Relaxed structures: SnPt3S5Te3

In SnPt3S5Te3, one Te atom in 6 (site 3 of 3) was replaced by P or Se. All runs used one cell of 24 atoms, in which the atoms and the lattice relaxed.

SnPt3S5Te3 (P1), relaxed in rVV10:
24
Lattice="-1.9322 -3.8406 6.2911 1.9329 -3.8409 -6.2911 9.8428 1.9195 5.7517" pbc="T T T"
S 1.712 -3.841 -1.485
S 7.196 -3.841 -0.563
Pt 11.666 -1.921 -0.437
Te 4.3 -1.921 -0.322
S 9.726 -1.921 1.071
Pt 5.517 -3.841 1.173
Te 1.148 -5.761 1.545
Te 1.147 -1.92 1.545
Te 6.747 -5.761 2.661
Sn 10.54 -3.842 2.735
Te 6.746 -1.921 2.661
Sn 10.54 -0.001 2.735
S 3.854 -3.841 2.946
S 3.853 -0.001 2.946
Pt 4.568 -5.762 4.335
Pt 4.568 -1.921 4.335
S 8.695 -3.842 4.584
S 8.695 -0.001 4.584
S -0.22 -3.84 4.806
S 5.263 -3.841 5.728
Pt 9.733 -1.921 5.854
Te 2.368 -1.921 5.969
S 7.794 -1.921 7.362
Pt 3.584 -3.841 7.464

P substituting for Te (site 3 of 3) in SnPt3S5Te3 (P1), 1 in 6, relaxed in rVV10:
24
Lattice="-1.8441 -3.8234 6.315 1.8456 -3.8246 -6.3153 9.5383 1.9105 5.8142" pbc="T T T"
S 1.803 -3.788 -1.551
S 6.87 -3.81 -0.523
Pt 11.364 -1.917 -0.449
P 4.37 -1.913 -0.106
S 9.444 -1.935 1.084
Pt 5.21 -3.776 1.214
Te 1.282 -1.912 1.447
Te 1.205 -5.736 1.506
Te 6.481 -5.735 2.728
Te 6.494 -1.914 2.714
Sn 10.232 0.001 2.736
Sn 10.335 -3.827 2.755
S 3.571 -3.806 3.023
S 3.572 -0.02 3.023
Pt 4.264 -5.736 4.441
Pt 4.326 -1.913 4.406
S 8.476 -3.829 4.588
S 8.446 0 4.615
S -0.044 -3.859 4.769
S 5.028 -3.84 5.795
Pt 9.523 -1.911 5.865
Te 2.184 -1.913 6.073
S 7.599 -1.892 7.397
Pt 3.365 -3.873 7.53

Se substituting for Te (site 3 of 3) in SnPt3S5Te3 (P1), 1 in 6, relaxed in rVV10:
24
Lattice="-1.8811 -3.8214 6.2882 1.8812 -3.8215 -6.2883 9.756 1.9107 5.7995" pbc="T T T"
S 1.74 -3.804 -1.501
S 7.094 -3.822 -0.531
Pt 11.563 -1.911 -0.404
Se 4.346 -1.912 -0.223
S 9.636 -1.922 1.115
Pt 5.418 -3.798 1.199
Te 1.176 -5.729 1.529
Te 1.201 -1.912 1.503
Te 6.583 -5.733 2.666
Te 6.687 -1.911 2.705
Sn 10.491 -3.821 2.781
Sn 10.445 0.001 2.772
S 3.755 -3.81 2.989
S 3.754 -0.013 2.988
Pt 4.477 -5.733 4.388
Pt 4.502 -1.911 4.37
S 8.634 -3.825 4.609
S 8.617 0.005 4.623
S -0.134 -3.837 4.78
S 5.214 -3.823 5.757
Pt 9.672 -1.91 5.884
Te 2.314 -1.911 6.008
S 7.745 -1.899 7.407
Pt 3.537 -3.846 7.487
